Relaxed structures: MoPd

Biaxial strain was applied to MoPd in the (100) plane. Positive strain is tensile. Indices refer to the conventional cell of the ordered crystal (Pmma). On the hexagonal axes of the simpler crystal in which Mo and Pd aren't told apart, (100) is of the type {0001}. The atoms and the rest of the lattice relaxed, so that the only stress is the imposed one.

MoPd (Pmma), relaxed in r2SCAN (VASP):
{"group": "Pmma", "cell": {"a": 4.46, "b": 2.718, "c": 4.956}, "sites": [["Mo", "2e", 0.25, 0, 0.8416], ["Pd", "2f", 0.25, 0.5, 0.3416]]}

MoPd (Pmma), +1.5% biaxial strain in the (100) plane, relaxed in r2SCAN (VASP):
{"group": "Pmma", "cell": {"a": 4.418, "b": 2.759, "c": 5.031}, "sites": [["Mo", "2e", 0.25, 0, 0.8426], ["Pd", "2f", 0.25, 0.5, 0.3402]]}

MoPd (Pmma), +1.5% biaxial strain in the (100) plane, relaxed in PBEsol (VASP):
{"group": "Pmma", "cell": {"a": 4.39, "b": 2.743, "c": 4.978}, "sites": [["Mo", "2e", 0.25, 0, 0.8402], ["Pd", "2f", 0.25, 0.5, 0.3392]]}

MoPd (Pmma), +3% biaxial strain in the (100) plane, relaxed in r2SCAN (VASP):
{"group": "Pmma", "cell": {"a": 4.375, "b": 2.8, "c": 5.105}, "sites": [["Mo", "2e", 0.25, 0, 0.8442], ["Pd", "2f", 0.25, 0.5, 0.3386]]}

MoPd (Pmma), +3% biaxial strain in the (100) plane, relaxed in PBEsol (VASP):
{"group": "Pmma", "cell": {"a": 4.347, "b": 2.784, "c": 5.051}, "sites": [["Mo", "2e", 0.25, 0, 0.8414], ["Pd", "2f", 0.25, 0.5, 0.3378]]}

MoPd (Pmma), +4.5% biaxial strain in the (100) plane, relaxed in r2SCAN (VASP):
{"group": "Pmma", "cell": {"a": 4.33, "b": 2.841, "c": 5.179}, "sites": [["Mo", "2e", 0.25, 0, 0.8465], ["Pd", "2f", 0.25, 0.5, 0.3367]]}

MoPd (Pmma), +4.5% biaxial strain in the (100) plane, relaxed in PBEsol (VASP):
{"group": "Pmma", "cell": {"a": 4.303, "b": 2.824, "c": 5.125}, "sites": [["Mo", "2e", 0.25, 0, 0.8432], ["Pd", "2f", 0.25, 0.5, 0.3362]]}

MoPd (Pmma), +4.5% biaxial strain in the (100) plane, other dimensions held, relaxed in r2SCAN (VASP):
{"group": "Pmma", "cell": {"a": 4.46, "b": 2.841, "c": 5.179}, "sites": [["Mo", "2e", 0.25, 0, 0.8476], ["Pd", "2f", 0.25, 0.5, 0.3373]]}

MoPd (Pmma), +4.5% biaxial strain in the (100) plane, other dimensions held, relaxed in PBEsol (VASP):
{"group": "Pmma", "cell": {"a": 4.432, "b": 2.824, "c": 5.125}, "sites": [["Mo", "2e", 0.25, 0, 0.8436], ["Pd", "2f", 0.25, 0.5, 0.3366]]}
